Relaxed structures: Li2TaNbO6

A uniaxial stress strained Li2TaNbO6 along [1-100]. Positive strain is tensile. The atoms and the rest of the lattice relaxed, so that the only stress is the imposed one.

Li2TaNbO6 (R3), +0.8% uniaxial strain along [1-100], relaxed in PBEsol (VASP):
10
Lattice="-1.4942 2.5652 -4.5884 2.9909 -0.0004 -4.5894 -1.4942 -2.5661 -4.5889" pbc="T T T"
Li 0.002 -0.004 -9.936
O 0.176 -1.56 -8.29
O -1.452 0.63 -8.28
O 1.273 0.928 -8.283
Ta 0.009 -0.004 -6.925
O -1.326 -1.009 -5.996
O 1.543 -0.637 -5.989
O -0.219 1.644 -5.989
Li -0.002 0.002 -3.006
Nb 0.008 0.005 -0.033

Li2TaNbO6 (R3), +1.6% uniaxial strain along [1-100], relaxed in PBEsol (VASP):
10
Lattice="-1.5076 2.5614 -4.5805 3.013 -0.0002 -4.5799 -1.5078 -2.5621 -4.5808" pbc="T T T"
Li -0.002 -0.008 -9.922
O 0.18 -1.553 -8.278
O -1.472 0.624 -8.26
O 1.271 0.93 -8.265
Ta 0.015 -0.01 -6.911
O -1.334 -1.011 -5.988
O 1.547 -0.632 -5.973
O -0.232 1.639 -5.976
Nb -1.49 -2.552 -4.613
Li -0.004 0.006 -3.004

Li2TaNbO6 (R3), +2.4% uniaxial strain along [1-100], relaxed in PBEsol (VASP):
10
Lattice="-1.5205 2.5576 -4.5727 3.0356 -0.0003 -4.5711 -1.5208 -2.5586 -4.5732" pbc="T T T"
Li -0.003 -0.012 -9.908
O 0.185 -1.548 -8.268
O -1.491 0.619 -8.242
O 1.27 0.932 -8.247
Ta 0.022 -0.015 -6.898
O -1.34 -1.013 -5.982
O 1.553 -0.628 -5.958
O -0.243 1.634 -5.963
Nb -1.494 -2.543 -4.604
Li -0.005 0.009 -3.002

Li2TaNbO6 (R3), +2.4% uniaxial strain along [1-100], other dimensions held, relaxed in PBEsol (VASP):
10
Lattice="-1.5188 2.5689 -4.5978 3.0375 0 -4.5978 -1.5188 -2.5689 -4.5978" pbc="T T T"
Li 0.001 -0.008 -9.961
O 0.199 -1.549 -8.313
O -1.488 0.613 -8.29
O 1.268 0.944 -8.295
Ta 0.021 -0.012 -6.937
O -1.328 -1.021 -6.015
O 1.555 -0.621 -5.996
O -0.246 1.634 -5.998
Nb -1.497 -2.556 -4.628
Li -0.004 0.007 -3.012
